Relaxed structures: InGaAl2N4

One point defect at a time was put into InGaAl2N4: Ga vacancy; F interstitial. The perfect cell has 32 atoms. Its lattice was held, and the atoms relaxed.

A neutral Ga vacancy in InGaAl2N4 (P-42m), 32-atom cell, spin-polarized, relaxed in PBE (VASP):
{"group": "I-42m", "cell": {"a": 9.197, "c": 9.186}, "sites": [["Al", "16j", 0.0027, 0.253, 0.2577], ["Ga", "2b", 0, 0, 0.5], ["Ga", "4c", 0, 0.5, 0], ["In", "8i", 0.2409, 0.2409, 0.0025], ["N", "8i", 0.1219, 0.1219, 0.3675], ["N", "8i", 0.1308, 0.1308, 0.8356], ["N", "16j", 0.1145, 0.3806, 0.1365]]}

A neutral F interstitial in InGaAl2N4 (P-42m), 32-atom cell, relaxed in PBE (VASP):
33
Lattice="-4.5985 -4.5985 -4.593 4.5985 4.5985 -4.593 4.5985 -4.5985 4.593" pbc="T T T"
N 1.074 -1.074 -7.863
Al -0.048 -2.277 -6.856
Al 2.277 0.048 -6.856
F 3.396 -3.396 -5.771
Ga -0.05 -4.575 -4.55
Ga 4.575 0.05 -4.55
Ga 4.588 -4.588 -4.543
In 2.196 -2.196 -4.49
N 1.026 -5.672 -3.271
N -1.119 -3.485 -3.301
N 5.672 -1.026 -3.271
N 3.485 1.119 -3.301
N 3.467 -3.467 -3.23
N 1.003 -1.003 -3.246
Al 2.256 -4.575 -2.263
Al -0.045 -2.302 -2.255
Al 4.575 -2.256 -2.263
Al 2.302 0.045 -2.255
Al -0.075 -6.919 -2.228
Al 6.919 0.075 -2.228
N 3.472 -5.664 -1.265
N 5.664 -3.472 -1.265
N -1.133 -5.56 -1.203
N 1.056 -3.491 -1.248
N -1.112 -1.172 -1.215
N 3.491 -1.056 -1.248
N 1.172 1.112 -1.215
N 5.56 1.133 -1.203
Ga 4.561 -4.561 -0.043
In 2.252 -2.252 -0.011
In 2.288 -6.834 0.056
In 6.834 -2.288 0.056
N 3.493 -3.493 1.125
